Relaxed structures: Mg2WMoO6

In Mg2WMoO6, one Mg atom in 8 (site 1 of 2) was replaced by Ca, Zn or Sb. All runs used one cell of 40 atoms, in which the atoms and the lattice relaxed.

Mg2WMoO6 (R3), spin-polarized, relaxed in r2SCAN:
{"group": "R3", "cell": {"a": 5.179, "c": 14.08}, "sites": [["Mg", "3a", 0, 0, 0.4999], ["Mg", "3a", 0, 0, 0.9996], ["Mo", "3a", 0, 0, 0.2955], ["O", "9b", 0.0042, 0.3643, 0.0577], ["O", "9b", 0.0097, 0.7092, 0.8866], ["W", "3a", 0, 0, 0.7957]]}

Mg2WMoO6 (R3), spin-polarized, relaxed in PBEsol:
{"group": "R3", "cell": {"a": 5.162, "c": 14.021}, "sites": [["Mg", "3a", 0, 0, 0.4989], ["Mg", "3a", 0, 0, 0.9995], ["Mo", "3a", 0, 0, 0.7029], ["O", "9b", 0.0365, 0.3385, 0.2766], ["O", "9b", 0.0444, 0.6865, 0.7806], ["W", "3a", 0, 0, 0.2034]]}

Ca substituting for Mg (site 1 of 2) in Mg2WMoO6 (R3), 1 in 8, spin-polarized, relaxed in r2SCAN:
{"group": "R3", "cell": {"a": 10.445, "c": 14.108}, "sites": [["Ca", "3a", 0, 0, 0.9862], ["Mg", "3a", 0, 0, 0.5029], ["Mg", "9b", 0.1654, 0.8293, 0.8316], ["Mg", "9b", 0.1656, 0.83, 0.3326], ["Mo", "3a", 0, 0, 0.7066], ["Mo", "9b", 0.1687, 0.3387, 0.0377], ["O", "9b", 0.0004, 0.32, 0.9445], ["O", "9b", 0.0028, 0.7966, 0.9409], ["O", "9b", 0.0058, 0.6498, 0.1098], ["O", "9b", 0.0098, 0.1553, 0.116], ["O", "9b", 0.0111, 0.8522, 0.609], ["O", "9b", 0.0174, 0.1886, 0.4477], ["O", "9b", 0.1647, 0.1505, 0.2763], ["O", "9b", 0.1728, 0.4864, 0.4521], ["W", "3a", 0, 0, 0.2031], ["W", "9b", 0.0035, 0.5016, 0.2042]]}

Ca substituting for Mg (site 1 of 2) in Mg2WMoO6 (R3), 1 in 8, spin-polarized, relaxed in PBEsol:
{"group": "R3", "cell": {"a": 10.413, "c": 13.994}, "sites": [["Ca", "3a", 0, 0, 0.9863], ["Mg", "3a", 0, 0, 0.4995], ["Mg", "9b", 0.0002, 0.5018, 0.9984], ["Mg", "9b", 0.1654, 0.8293, 0.8305], ["Mo", "3a", 0, 0, 0.7051], ["Mo", "9b", 0.1677, 0.337, 0.0359], ["O", "9b", 0.0034, 0.795, 0.9438], ["O", "9b", 0.01, 0.6522, 0.1112], ["O", "9b", 0.0122, 0.8531, 0.6092], ["O", "9b", 0.0132, 0.1884, 0.4469], ["O", "9b", 0.0151, 0.1598, 0.1165], ["O", "9b", 0.019, 0.3511, 0.6123], ["O", "9b", 0.1663, 0.1487, 0.2765], ["O", "9b", 0.1765, 0.0212, 0.7857], ["W", "3a", 0, 0, 0.202], ["W", "9b", 0.0039, 0.5021, 0.2038]]}

Zn substituting for Mg (site 1 of 2) in Mg2WMoO6 (R3), 1 in 8, spin-polarized, relaxed in r2SCAN:
{"group": "R3", "cell": {"a": 10.364, "c": 14.097}, "sites": [["Mg", "3a", 0, 0, 0.4985], ["Mg", "9b", 0.0017, 0.5021, 0.0003], ["Mg", "9b", 0.0019, 0.5006, 0.5012], ["Mo", "3a", 0, 0, 0.7051], ["Mo", "9b", 0.0006, 0.499, 0.7049], ["O", "9b", 0.0009, 0.3206, 0.9437], ["O", "9b", 0.0041, 0.651, 0.1125], ["O", "9b", 0.005, 0.8212, 0.9419], ["O", "9b", 0.0076, 0.1537, 0.1178], ["O", "9b", 0.0148, 0.8498, 0.6098], ["O", "9b", 0.0153, 0.1864, 0.4458], ["O", "9b", 0.1681, 0.1507, 0.2751], ["O", "9b", 0.1734, 0.4834, 0.4481], ["W", "3a", 0, 0, 0.2017], ["W", "9b", 0.0021, 0.5017, 0.2039], ["Zn", "3a", 0, 0, 0.9845]]}

Zn substituting for Mg (site 1 of 2) in Mg2WMoO6 (R3), 1 in 8, spin-polarized, relaxed in PBEsol:
{"group": "R3", "cell": {"a": 10.334, "c": 14.016}, "sites": [["Mg", "3a", 0, 0, 0.4997], ["Mg", "9b", 0.0006, 0.501, 0.4992], ["Mg", "9b", 0.0008, 0.5009, 0.9988], ["Mo", "3a", 0, 0, 0.7034], ["Mo", "9b", 0.1662, 0.3334, 0.0367], ["O", "9b", 0.0015, 0.316, 0.9445], ["O", "9b", 0.002, 0.8175, 0.9437], ["O", "9b", 0.0096, 0.6536, 0.1135], ["O", "9b", 0.0116, 0.1881, 0.4475], ["O", "9b", 0.0122, 0.158, 0.1169], ["O", "9b", 0.0148, 0.8515, 0.6099], ["O", "9b", 0.1694, 0.1506, 0.2764], ["O", "9b", 0.177, 0.4878, 0.4479], ["W", "3a", 0, 0, 0.201], ["W", "9b", 0.0016, 0.5, 0.203], ["Zn", "3a", 0, 0, 0.9867]]}

Sb substituting for Mg (site 1 of 2) in Mg2WMoO6 (R3), 1 in 8, spin-polarized, relaxed in r2SCAN:
{"group": "R3", "cell": {"a": 10.359, "c": 14.543}, "sites": [["Mg", "3a", 0, 0, 0.5007], ["Mg", "9b", 0.0043, 0.5067, 0.4984], ["Mg", "9b", 0.1691, 0.8288, 0.3332], ["Mo", "3a", 0, 0, 0.701], ["Mo", "9b", 0.0069, 0.5033, 0.7023], ["O", "9b", 0.0001, 0.7888, 0.9317], ["O", "9b", 0.0064, 0.6515, 0.1058], ["O", "9b", 0.0084, 0.1531, 0.1317], ["O", "9b", 0.0103, 0.8538, 0.6035], ["O", "9b", 0.0111, 0.1879, 0.4456], ["O", "9b", 0.018, 0.3499, 0.6097], ["O", "9b", 0.1682, 0.1517, 0.2848], ["O", "9b", 0.1718, 0.4847, 0.4461], ["Sb", "3a", 0, 0, 0.0104], ["W", "3a", 0, 0, 0.2185], ["W", "9b", 0.0055, 0.5, 0.1987]]}

Sb substituting for Mg (site 1 of 2) in Mg2WMoO6 (R3), 1 in 8, spin-polarized, relaxed in PBEsol:
{"group": "R3", "cell": {"a": 10.314, "c": 14.435}, "sites": [["Mg", "3a", 0, 0, 0.4961], ["Mg", "9b", 0.0024, 0.5053, 0.4989], ["Mg", "9b", 0.1678, 0.8317, 0.3319], ["Mo", "3a", 0, 0, 0.6994], ["Mo", "9b", 0.0106, 0.5046, 0.7016], ["O", "9b", 0.0072, 0.1886, 0.4441], ["O", "9b", 0.0106, 0.6537, 0.1084], ["O", "9b", 0.0111, 0.8544, 0.6034], ["O", "9b", 0.0142, 0.1584, 0.133], ["O", "9b", 0.0238, 0.354, 0.6096], ["O", "9b", 0.1203, 0.6677, 0.6031], ["O", "9b", 0.1717, 0.1496, 0.285], ["O", "9b", 0.1765, 0.488, 0.4459], ["Sb", "3a", 0, 0, 0.0034], ["W", "3a", 0, 0, 0.2172], ["W", "9b", 0.0055, 0.5012, 0.1981]]}
